Relaxed structures: Ti5GeSi2

In Ti5GeSi2, one Ti atom in 20 (site 4 of 5) was replaced by Mn or Hf. All runs used one cell of 32 atoms, in which the atoms and the lattice relaxed.

Ti5GeSi2 (Ama2), relaxed in PBEsol:
{"group": "Ama2", "cell": {"a": 5.096, "b": 7.439, "c": 12.866}, "sites": [["Ge", "4b", 0.25, 0.3053, 0.3044], ["Si", "4b", 0.25, 0.3047, 0.6958], ["Si", "4b", 0.25, 0.3923, 0.9999], ["Ti", "4a", 0, 0, 0.3337], ["Ti", "4a", 0, 0, 0.6652], ["Ti", "4b", 0.25, 0.1239, 0.1236], ["Ti", "4b", 0.25, 0.1279, 0.8759], ["Ti", "4b", 0.25, 0.2476, 0.5016]]}

Mn substituting for Ti (site 4 of 5) in Ti5GeSi2 (Ama2), 1 in 20, spin-polarized, relaxed in PBEsol:
32
Lattice="0 7.4627 -0.0021 5.0932 -3.7295 -6.3659 -5.0932 -3.7295 -6.3659" pbc="T T T"
Ti 0.001 -3.72 -10.591
Ge -1.282 -1.457 -10.238
Ge 1.273 1.461 -10.23
Si -1.267 -5.193 -8.863
Si 1.273 -2.264 -8.796
Ti -2.549 0.01 -8.491
Ti -0.003 -0.001 -8.468
Ti 2.55 -0.001 -8.468
Ti -1.276 -2.826 -7.913
Ti 3.823 -2.826 -7.913
Ti -3.82 2.806 -7.947
Ti 1.273 2.822 -7.897
Ti -3.82 -1.843 -6.387
Mn 1.273 -1.72 -6.402
Si -1.273 -0.8 -6.365
Si 3.82 -0.8 -6.365
Si -3.82 0.796 -6.363
Si 1.273 0.801 -6.366
Ti -1.282 1.82 -6.388
Ti 3.828 1.82 -6.388
Ti -1.273 -2.8 -4.815
Ti 3.82 -2.8 -4.815
Ti -3.82 2.776 -4.776
Ti 1.273 2.793 -4.83
Ti -0.003 -0.003 -4.252
Ti 2.549 -0.003 -4.252
Ti -2.548 0.009 -4.225
Ge 1.273 -2.27 -3.939
Ge -1.265 2.272 -3.872
Si -1.279 -1.464 -2.497
Si 1.273 1.462 -2.507
Ti 0.002 3.74 -2.125

Mn substituting for Ti (site 4 of 5) in Ti5GeSi2 (Ama2), 1 in 20, spin-polarized, relaxed in r2SCAN:
32
Lattice="0 7.4955 -0.0014 5.1522 -3.7466 -6.4281 -5.1522 -3.7466 -6.4281" pbc="T T T"
Ti 0.004 -3.738 -10.697
Ge -1.298 -1.457 -10.346
Ge 1.288 1.459 -10.333
Si -1.281 -5.21 -8.942
Si 1.288 -2.272 -8.915
Ti -2.581 0.008 -8.569
Ti -0.007 -0.001 -8.54
Ti 2.583 -0.001 -8.54
Ti -1.3 -2.827 -8.001
Ti 3.876 -2.827 -8.001
Ti -3.864 2.815 -8.018
Ti 1.288 2.833 -7.991
Ti -3.864 -1.849 -6.45
Mn 1.288 -1.819 -6.462
Ti -1.292 1.83 -6.451
Ti 3.868 1.83 -6.451
Si -1.329 -0.802 -6.427
Si 3.905 -0.802 -6.427
Si -3.864 0.795 -6.425
Si 1.288 0.819 -6.428
Ti 1.288 2.802 -4.859
Ti -1.297 -2.797 -4.849
Ti 3.873 -2.797 -4.849
Ti -3.864 2.783 -4.829
Ti -2.58 0.009 -4.269
Ti -0.006 -0.003 -4.302
Ti 2.582 -0.003 -4.302
Ge 1.288 -2.278 -3.945
Ge -1.278 2.29 -3.918
Si -1.296 -1.464 -2.514
Si 1.288 1.462 -2.527
Ti 0.005 3.755 -2.141

Hf substituting for Ti (site 4 of 5) in Ti5GeSi2 (Ama2), 1 in 20, relaxed in PBEsol:
32
Lattice="0 7.4267 0.0007 5.1092 -3.7139 -6.4846 -5.1092 -3.7139 -6.4846" pbc="T T T"
Ti -1.265 -6.465 -11.339
Ti -0.002 -3.719 -10.824
Ge -1.27 -1.442 -10.435
Ge 1.277 1.438 -10.441
Si 1.277 -2.265 -9.087
Si -1.285 -5.161 -9.021
Ti -2.552 -0.007 -8.615
Ti -0.001 0.004 -8.625
Ti 2.555 0.004 -8.625
Ti 1.277 -4.646 -8.126
Ti -1.292 -2.783 -8.107
Ti -3.832 2.794 -8.072
Ti -3.832 -1.85 -6.506
Hf 1.277 -1.931 -6.501
Si -1.3 -0.794 -6.482
Si 3.855 -0.794 -6.482
Si -3.832 0.795 -6.483
Si 1.277 0.819 -6.483
Ti -1.27 1.863 -6.506
Ti 3.824 1.863 -6.506
Ti -1.289 -2.751 -4.855
Ti -3.832 2.764 -4.89
Ti 1.277 2.753 -4.84
Ti -2.553 -0.005 -4.339
Ti -0.001 0.003 -4.33
Ti 2.555 0.003 -4.33
Ge -1.284 2.272 -3.951
Ge 1.277 5.159 -3.878
Si -1.27 -1.447 -2.537
Si 1.277 1.444 -2.532
Ti -0.002 3.706 -2.13
Ti -1.263 0.931 -1.622

Hf substituting for Ti (site 4 of 5) in Ti5GeSi2 (Ama2), 1 in 20, relaxed in r2SCAN:
32
Lattice="0 7.4731 0.0006 5.1535 -3.7371 -6.5222 -5.1535 -3.7371 -6.5222" pbc="T T T"
Ti -1.276 -6.501 -11.401
Ti -0.002 -3.742 -10.887
Ge -1.282 -1.448 -10.5
Ge 1.288 1.444 -10.506
Si -1.295 -5.19 -9.07
Si 1.288 -2.282 -9.133
Ti -2.575 -0.007 -8.663
Ti -0.001 0.005 -8.674
Ti 2.578 0.005 -8.674
Ti 1.288 -4.678 -8.176
Ti -1.303 -2.798 -8.158
Ti -3.865 2.809 -8.124
Ti -3.865 -1.851 -6.545
Hf 1.288 -1.932 -6.54
Si -1.31 -0.804 -6.52
Si 3.887 -0.804 -6.52
Si -3.865 0.805 -6.52
Si 1.288 0.826 -6.52
Ti -1.281 1.865 -6.545
Ti 3.858 1.865 -6.545
Ti -1.301 -2.764 -4.878
Ti -3.865 2.776 -4.912
Ti 1.288 2.764 -4.864
Ti -2.575 -0.005 -4.365
Ti -0.001 0.004 -4.354
Ti 2.578 0.004 -4.354
Ge -1.295 2.289 -3.978
Ge 1.288 5.188 -3.908
Si -1.281 -1.453 -2.548
Si 1.288 1.451 -2.542
Ti -0.002 3.73 -2.141
Ti -1.274 0.939 -1.636
